Relaxed structures: RbNiInCl6

Films of RbNiInCl6 with (11-20) faces were cut to different thicknesses. Each has the bulk's composition, and bare surfaces. The in-plane lattice was held at the bulk's, and all atoms relaxed.

The (11-20) surface of RbNiInCl6 (P312), 6.3 Å film, spin-polarized, relaxed in HSE06:
18
Lattice="7.4331 0 0 0 11.1714 0 0 0 18.681" pbc="T T F"
Cl 5.649 8.183 6.134
Cl 5.062 3.487 7.102
Cl 6.009 0.242 7.751
In 4.578 9.337 7.889
Cl 2.766 11.001 7.89
Rb 7.086 5.757 8.008
Ni 4.175 1.742 8.125
Cl 2.838 7.49 8.27
Cl 1.974 3.032 8.627
Cl 5.459 8.618 10.054
Cl 4.595 1.904 10.411
Ni 3.258 7.328 10.556
Rb 0.347 0.171 10.672
In 2.855 3.751 10.792
Cl 4.667 5.416 10.791
Cl 1.424 5.828 10.93
Cl 2.371 9.073 11.579
Cl 1.784 2.598 12.547

The (11-20) surface of RbNiInCl6 (P312), 6.3 Å film, spin-polarized, relaxed in PBEsol:
18
Lattice="7.3305 0 0 0 10.993 0 0 0 18.681" pbc="T T F"
Cl 5.652 8.046 6.161
Cl 4.956 3.458 7.259
Cl 5.866 0.306 7.738
In 4.512 9.18 7.892
Cl 2.678 10.82 7.914
Rb 6.942 5.724 8.149
Ni 4.036 1.704 8.169
Cl 2.867 7.267 8.277
Cl 1.926 2.963 8.618
Cl 5.404 8.459 10.063
Cl 4.463 1.771 10.404
Rb 0.388 0.228 10.531
Ni 3.294 7.201 10.512
In 2.819 3.684 10.788
Cl 4.652 5.323 10.767
Cl 1.464 5.803 10.943
Cl 2.374 8.954 11.422
Cl 1.678 2.549 12.52

The (11-20) surface of RbNiInCl6 (P312), 6.3 Å film, spin-polarized, relaxed in r2SCAN:
18
Lattice="7.4204 0 0 0 11.0829 0 0 0 18.681" pbc="T T F"
Cl 5.685 8.12 6.119
Cl 4.983 3.514 7.249
Cl 5.951 0.285 7.718
In 4.571 9.253 7.871
Cl 2.722 10.888 7.889
Rb 7.058 5.769 8.119
Ni 4.097 1.718 8.16
Cl 2.897 7.346 8.248
Cl 1.899 2.981 8.664
Cl 5.521 8.522 10.017
Cl 4.524 1.805 10.433
Ni 3.323 7.259 10.521
Rb 0.363 0.228 10.562
In 2.849 3.711 10.81
Cl 4.699 5.346 10.792
Cl 1.47 5.826 10.963
Cl 2.437 9.056 11.432
Cl 1.735 2.579 12.562

The (11-20) surface of RbNiInCl6 (P312), 9.5 Å film, spin-polarized, relaxed in HSE06:
27
Lattice="7.4331 0 0 0 11.1714 0 0 0 21.8543" pbc="T T F"
Cl 4.896 7.856 6.181
Cl 4.917 3.346 6.395
Cl 5.568 0.087 7.1
Rb 7.097 5.416 7.422
Ni 4.079 1.84 7.801
In 4.125 9.361 7.835
Cl 2.476 0.022 8.122
Cl 2.426 3.418 8.77
Cl 2.505 7.655 8.819
Cl 5.242 2.087 9.817
Cl 5.266 9.053 10.002
Cl 5.19 5.671 10.184
Rb 0 0.07 10.927
In 3.717 3.77 10.927
Ni 3.717 7.423 10.927
Cl 2.243 5.671 11.67
Cl 2.167 9.053 11.852
Cl 2.191 2.087 12.037
Cl 4.928 7.655 13.035
Cl 5.007 3.418 13.084
Cl 4.957 0.022 13.733
In 3.308 9.361 14.019
Ni 3.354 1.84 14.053
Rb 0.336 5.416 14.432
Cl 1.865 0.087 14.754
Cl 2.516 3.346 15.46
Cl 2.537 7.856 15.673

The (11-20) surface of RbNiInCl6 (P312), 9.5 Å film, spin-polarized, relaxed in PBEsol:
27
Lattice="7.3305 0 0 0 10.993 0 0 0 21.8543" pbc="T T F"
Cl 4.848 7.69 6.254
Cl 4.562 3.319 6.437
Cl 5.289 0.155 7.008
Rb 6.852 5.224 7.425
Ni 3.84 1.798 7.847
In 4.013 9.202 7.884
Cl 2.35 0.027 8.293
Cl 2.256 3.323 8.855
Cl 2.449 7.484 8.884
Cl 5.124 2.058 9.703
Cl 5.176 8.945 10.043
Cl 5.101 5.634 10.154
Rb 0 0.145 10.927
In 3.665 3.723 10.927
Ni 3.665 7.335 10.927
Cl 2.229 5.634 11.7
Cl 2.154 8.945 11.811
Cl 2.206 2.058 12.151
Cl 5.074 3.323 12.999
Cl 4.882 7.484 12.971
Cl 4.98 0.027 13.561
Ni 3.49 1.798 14.008
In 3.317 9.202 13.97
Rb 0.479 5.224 14.429
Cl 2.041 0.155 14.846
Cl 2.769 3.319 15.417
Cl 2.482 7.69 15.601

The (11-20) surface of RbNiInCl6 (P312), 9.5 Å film, spin-polarized, relaxed in r2SCAN:
27
Lattice="7.4204 0 0 0 11.0829 0 0 0 21.8543" pbc="T T F"
Cl 4.891 7.733 6.244
Cl 4.869 3.367 6.48
Cl 5.475 0.1 7.051
Rb 7.15 5.384 7.474
Ni 4.014 1.828 7.826
In 4.077 9.278 7.851
Cl 2.429 0.032 8.199
Cl 2.367 3.397 8.796
Cl 2.462 7.566 8.842
Cl 5.2 2.033 9.805
Cl 5.233 9.005 10.018
Cl 5.168 5.639 10.145
Rb 0 0.077 10.927
In 3.71 3.741 10.927
Ni 3.71 7.368 10.927
Cl 2.252 5.639 11.709
Cl 2.187 9.005 11.837
Cl 2.22 2.033 12.049
Cl 4.958 7.566 13.012
Cl 5.053 3.397 13.058
Cl 4.991 0.032 13.655
Ni 3.406 1.828 14.028
In 3.343 9.278 14.003
Rb 0.27 5.384 14.38
Cl 1.946 0.1 14.803
Cl 2.551 3.367 15.374
Cl 2.53 7.733 15.61

The (11-20) surface of RbNiInCl6 (P312), 12.7 Å film, spin-polarized, relaxed in HSE06:
36
Lattice="7.4331 0 0 0 11.1714 0 0 0 25.0277" pbc="T T F"
Cl 5.546 7.836 6.269
Cl 5.652 3.386 6.623
Cl 6.248 0.078 7.296
Cl 3.042 0.014 7.727
Rb 0.267 5.533 7.767
Ni 4.664 1.839 7.858
In 4.684 9.344 7.855
Cl 2.795 3.299 8.648
Cl 2.857 7.776 8.731
Cl 5.49 2.008 10.028
Rb 0.686 0.045 10.072
Cl 5.608 9.044 10.102
Cl 5.361 5.637 10.198
In 3.842 3.749 10.911
Ni 3.899 7.424 10.913
Cl 2.332 5.669 11.467
Cl 2.48 9.139 11.838
Cl 2.4 1.964 11.979
Cl 5.033 7.55 13.049
Cl 4.953 3.554 13.189
Cl 5.101 0.083 13.561
Ni 3.534 1.839 14.115
In 3.591 9.335 14.116
Cl 2.072 0.052 14.83
Cl 1.825 3.458 14.926
Rb 6.747 5.631 14.956
Cl 1.943 7.594 15
Cl 4.576 2.19 16.296
Cl 4.638 8.884 16.379
In 2.749 3.758 17.172
Ni 2.769 7.425 17.17
Cl 4.391 5.6 17.3
Rb 7.166 11.119 17.26
Cl 1.185 5.664 17.732
Cl 1.781 8.971 18.405
Cl 1.887 2.251 18.759

The (11-20) surface of RbNiInCl6 (P312), 12.7 Å film, spin-polarized, relaxed in PBEsol:
36
Lattice="7.3305 0 0 0 10.993 0 0 0 25.0277" pbc="T T F"
Cl 5.59 7.658 6.391
Cl 5.613 3.353 6.811
Cl 6.183 0.122 7.34
Cl 3.02 0.033 7.78
Ni 4.597 1.785 7.939
Rb 0.328 5.456 7.936
In 4.662 9.188 7.925
Cl 2.774 3.218 8.667
Cl 2.844 7.626 8.798
Rb 0.711 0.051 10.056
Cl 5.403 1.917 10.055
Cl 5.305 5.585 10.227
Cl 5.523 8.929 10.202
In 3.797 3.691 10.933
Ni 3.864 7.322 10.932
Cl 2.304 5.627 11.474
Cl 2.439 8.981 11.817
Cl 2.364 1.905 12.01
Cl 4.967 7.402 13.018
Cl 4.891 3.485 13.211
Cl 5.026 0.131 13.553
Ni 3.466 1.826 14.095
In 3.533 9.187 14.094
Cl 2.026 0.089 14.801
Cl 1.808 3.433 14.826
Rb 6.62 5.547 14.971
Cl 1.927 7.414 14.973
Cl 4.487 2.129 16.23
Cl 4.557 8.714 16.361
In 2.668 3.691 17.103
Ni 2.733 7.281 17.089
Rb 7.003 10.952 17.092
Cl 4.31 5.53 17.248
Cl 1.147 5.619 17.688
Cl 1.718 8.849 18.216
Cl 1.74 2.161 18.636

The (11-20) surface of RbNiInCl6 (P312), 12.7 Å film, spin-polarized, relaxed in r2SCAN:
36
Lattice="7.4204 0 0 0 11.0829 0 0 0 25.0277" pbc="T T F"
Cl 5.606 7.711 6.359
Cl 5.665 3.399 6.742
Cl 6.256 0.09 7.293
Cl 3.052 0.021 7.723
Ni 4.659 1.816 7.893
Rb 0.335 5.512 7.9
In 4.702 9.266 7.884
Cl 2.774 3.252 8.662
Cl 2.849 7.72 8.753
Rb 0.708 0.054 10.028
Cl 5.462 1.943 10.057
Cl 5.335 5.603 10.18
Cl 5.592 9.004 10.153
In 3.829 3.714 10.92
Ni 3.889 7.376 10.92
Cl 2.308 5.639 11.473
Cl 2.474 9.086 11.831
Cl 2.399 1.916 11.991
Cl 5.021 7.457 13.036
Cl 4.946 3.545 13.196
Cl 5.113 0.097 13.555
Ni 3.532 1.834 14.108
In 3.591 9.255 14.108
Cl 2.085 0.062 14.848
Cl 1.828 3.463 14.874
Rb 6.713 5.595 15
Cl 1.958 7.484 14.971
Cl 4.571 2.179 16.274
Cl 4.646 8.793 16.366
In 2.718 3.725 17.143
Ni 2.761 7.357 17.135
Rb 7.086 11.053 17.128
Cl 4.369 5.563 17.304
Cl 1.164 5.632 17.734
Cl 1.755 8.94 18.285
Cl 1.815 2.17 18.669
